Computed properties of MgZr3Pt2AuAl2 (Amm2)

This crystal was derived from MgZr3Pt2PdAl2 (Amm2) by replacing Pd by Au.

We optimised the atoms and lattice with plane-wave r2SCAN in our DFT code, keeping the symmetry. For comparison we relaxed it with the hybrid HSE06 (our DFT code) and PBEsol (our DFT code).

Computing times, on virtual CPUs of a shared AMD EPYC server
Method | k-points | One run
r2SCAN (our DFT code) | 9×5×5 | 73 s on 1 CPU
r2SCAN (VASP) | 9×5×5 | not given
PBEsol (our DFT code) | 9×5×5 | 56 s on 1 CPU
r2SCAN+SOC (our DFT code) | 9×5×5 | 3.8 min on 4 CPUs
TM (VASP) | 9×5×5 | not given
HSE06 (our DFT code) | 9×5×5 | 62 s on 6 CPUs
HSEsol (our DFT code) | 9×5×5 | 63 s on 6 CPUs
One run is the wall time to compute the 9-atom cell from scratch, at fixed geometry with those k-points, plus any analysis of its bands, orbitals and charges, which differs between methods.

A machine-learned potential finds that this structure, once disturbed, distorts and gains at least 7 meV per atom. HSE06 tends to make a metal's bands too wide and its moments too large, so a GGA is often nearer to measurement. The density of states is a broadened average over interpolated bands, and can be 20% or more from the value at the Fermi level itself.

{"space_group": "Amm2 (No. 38)", "abc_angstrom": [3.654, 12.5, 7.255], "angles": [90, 90, 90], "sites": [["Mg", "2a", 0, 0, 0.0036], ["Al", "4d", 0, 0.3687, 0.1144], ["Zr", "2b", 0.5, 0, 0.3408], ["Zr", "4e", 0.5, 0.2956, 0.4497], ["Au", "2b", 0.5, 0, 0.7372], ["Pt", "4d", 0, 0.1693, 0.2496]]}

At 0 K, PBEsol finds no imaginary vibration at the zone centre, though the machine-learned potential PET-OMat-S finds it unstable, with imaginary vibration in a supercell of 18 atoms (down to 53i cm⁻¹).

Property | Method and value
Formation energy (eV/atom) | r2SCAN gives −0.884, HSE06 gives −0.916, PBEsol gives −0.818
Volume per atom (Å³) | r2SCAN gives 18.41, HSE06 gives 18.32, PBEsol gives 18.06
Bulk modulus (GPa) | PBEsol gives 146
Density of states at E_F (states/eV per atom) | r2SCAN gives 0.35, HSE06 gives 0.22, PBEsol gives 0.38
Shear modulus (GPa) | PBEsol gives 61
Debye temperature from elasticity (K) | PBEsol gives 320

It has no band gap in r2SCAN. It has none in HSE06 or HSEsol either. The force field EAM has no result, as it relaxes the crystal to another structure.